Relaxed structures: Rb2ZrBr5Cl

In Rb2ZrBr5Cl, every Rb atom was replaced by K or Cs. Each began in the structure of Rb2ZrBr5Cl, and the atoms and the lattice relaxed within its symmetry.

K2ZrBr5Cl (I4mm), unstable to distortion according to a learned potential, relaxed in PBEsol (GPAW):
{"group": "I4mm", "cell": {"a": 7.428, "c": 10.254}, "sites": [["Br", "2a", 0, 0, 0.7493], ["Br", "8c", 0.249, 0.249, 0.0004], ["Cl", "2a", 0, 0, 0.2411], ["K", "4b", 0, 0.5, 0.2521], ["Zr", "2a", 0, 0, 0.0037]]}

K2ZrBr5Cl (I4mm), unstable to distortion according to a learned potential, relaxed in r2SCAN (VASP):
{"group": "I4mm", "cell": {"a": 7.535, "c": 10.37}, "sites": [["Br", "2a", 0, 0, 0.7506], ["Br", "8c", 0.2471, 0.2471, 0.0005], ["Cl", "2a", 0, 0, 0.2399], ["K", "4b", 0, 0.5, 0.2518], ["Zr", "2a", 0, 0, 0.0037]]}

Cs2ZrBr5Cl (I4mm), relaxed in HSE06 (VASP):
{"group": "I4mm", "cell": {"a": 7.843, "c": 11.064}, "sites": [["Br", "2a", 0, 0, 0.7647], ["Br", "8c", 0.2374, 0.2374, 0.0013], ["Cl", "2a", 0, 0, 0.2244], ["Cs", "4b", 0, 0.5, 0.2514], ["Zr", "2a", 0, 0, 0.0031]]}

K2ZrBr5Cl (I4mm), held on the lattice of Rb2ZrBr5Cl, relaxed in HSE06 (VASP):
{"group": "I4mm", "cell": {"a": 7.7, "c": 10.732}, "sites": [["Br", "2a", 0, 0, 0.7581], ["Br", "8c", 0.2416, 0.2416, 0.0008], ["Cl", "2a", 0, 0, 0.2309], ["K", "4b", 0, 0.5, 0.2523], ["Zr", "2a", 0, 0, 0.0032]]}

K2ZrBr5Cl (I4mm), held on the lattice of Rb2ZrBr5Cl, relaxed in PBEsol (GPAW):
{"group": "I4mm", "cell": {"a": 7.486, "c": 10.441}, "sites": [["Br", "2a", 0, 0, 0.7527], ["Br", "8c", 0.2474, 0.2474, 0.0006], ["Cl", "2a", 0, 0, 0.237], ["K", "4b", 0, 0.5, 0.2521], ["Zr", "2a", 0, 0, 0.0035]]}

K2ZrBr5Cl (I4mm), held on the lattice of Rb2ZrBr5Cl, relaxed in r2SCAN (VASP):
{"group": "I4mm", "cell": {"a": 7.595, "c": 10.574}, "sites": [["Br", "2a", 0, 0, 0.7543], ["Br", "8c", 0.2455, 0.2455, 0.0007], ["Cl", "2a", 0, 0, 0.2356], ["K", "4b", 0, 0.5, 0.252], ["Zr", "2a", 0, 0, 0.0034]]}
